Relaxed structures: GeS

The crystal structure of GeS was changed from Cmcm to NiAs type, zinc blende or Pnma. The composition was held, and the atoms and the lattice relaxed within each structure's symmetry.

GeS (P63/mmc), unstable to distortion according to a learned potential, relaxed in rev-vdW-DF2 (VASP):
{"group": "P6_3/mmc", "cell": {"a": 3.734, "c": 6.737}, "sites": [["Ge", "2a", 0, 0, 0], ["S", "2c", "1/3", "2/3", 0.25]]}
